Relaxed structures: BaAgO2

One point defect at a time was put into BaAgO2: Ag vacancy; Ba vacancy; Ag-on-Ba antisite. The perfect cell has 32 atoms. Its lattice was held, and the atoms relaxed.

BaAgO2 (P4/mmm), relaxed in PBEsol (Quantum ESPRESSO):
{"group": "P4/mmm", "cell": {"a": 4.246, "c": 3.648}, "sites": [["Ag", "1a", 0, 0, 0], ["Ba", "1d", 0.5, 0.5, 0.5], ["O", "2f", 0, 0.5, 0]]}

A neutral Ag vacancy in BaAgO2 (P4/mmm), 32-atom cell, relaxed in r2SCAN (VASP):
{"group": "I4/mmm", "cell": {"a": 8.549, "c": 14.647}, "sites": [["Ag", "2b", 0, 0, 0.5], ["Ag", "4c", 0, 0.5, 0], ["Ag", "4d", 0, 0.5, 0.25], ["Ag", "4e", 0, 0, 0.2584], ["Ba", "16m", 0.2417, 0.2417, 0.1219], ["O", "8i", 0, 0.2679, 0], ["O", "8j", 0, 0.2567, 0.5], ["O", "16n", 0, 0.248, 0.2525]]}

A neutral Ag vacancy in BaAgO2 (P4/mmm), 32-atom cell, relaxed in PBEsol (Quantum ESPRESSO):
{"group": "I4/mmm", "cell": {"a": 8.492, "c": 14.592}, "sites": [["Ag", "2b", 0, 0, 0.5], ["Ag", "4c", 0, 0.5, 0], ["Ag", "4d", 0, 0.5, 0.25], ["Ag", "4e", 0, 0, 0.2593], ["Ba", "16m", 0.2421, 0.2421, 0.1223], ["O", "8i", 0, 0.267, 0], ["O", "8j", 0, 0.2558, 0.5], ["O", "16n", 0, 0.249, 0.2522]]}

A neutral Ba vacancy in BaAgO2 (P4/mmm), 32-atom cell, relaxed in r2SCAN (VASP):
{"group": "I4/mmm", "cell": {"a": 8.549, "c": 14.647}, "sites": [["Ag", "16m", 0.2467, 0.2467, 0.3803], ["Ba", "2a", 0, 0, 0], ["Ba", "4c", 0, 0.5, 0], ["Ba", "4d", 0, 0.5, 0.25], ["Ba", "4e", 0, 0, 0.259], ["O", "16n", 0, 0.2479, 0.1221], ["O", "16n", 0, 0.2621, 0.3673]]}

A neutral Ba vacancy in BaAgO2 (P4/mmm), 32-atom cell, relaxed in PBEsol (Quantum ESPRESSO):
{"group": "I4/mmm", "cell": {"a": 8.492, "c": 14.592}, "sites": [["Ag", "16m", 0.2464, 0.2464, 0.1183], ["Ba", "2b", 0, 0, 0.5], ["Ba", "4c", 0, 0.5, 0], ["Ba", "4d", 0, 0.5, 0.25], ["Ba", "4e", 0, 0, 0.2418], ["O", "16n", 0, 0.2472, 0.3777], ["O", "16n", 0, 0.2629, 0.1328]]}

A neutral Ag-on-Ba antisite in BaAgO2 (P4/mmm), 32-atom cell, relaxed in r2SCAN (VASP):
{"group": "I4/mmm", "cell": {"a": 8.549, "c": 14.647}, "sites": [["Ag", "2b", 0, 0, 0.5], ["Ag", "16m", 0.2483, 0.2483, 0.38], ["Ba", "2a", 0, 0, 0], ["Ba", "4c", 0, 0.5, 0], ["Ba", "4d", 0, 0.5, 0.25], ["Ba", "4e", 0, 0, 0.2563], ["O", "16n", 0, 0.25, 0.1237], ["O", "16n", 0, 0.253, 0.3732]]}

A neutral Ag-on-Ba antisite in BaAgO2 (P4/mmm), 32-atom cell, relaxed in PBEsol (Quantum ESPRESSO):
{"group": "I4/mmm", "cell": {"a": 8.492, "c": 14.592}, "sites": [["Ag", "2a", 0, 0, 0], ["Ag", "16m", 0.2481, 0.2481, 0.1173], ["Ba", "2b", 0, 0, 0.5], ["Ba", "4c", 0, 0.5, 0], ["Ba", "4d", 0, 0.5, 0.25], ["Ba", "4e", 0, 0, 0.244], ["O", "16n", 0, 0.2498, 0.3762], ["O", "16n", 0, 0.2534, 0.1269]]}
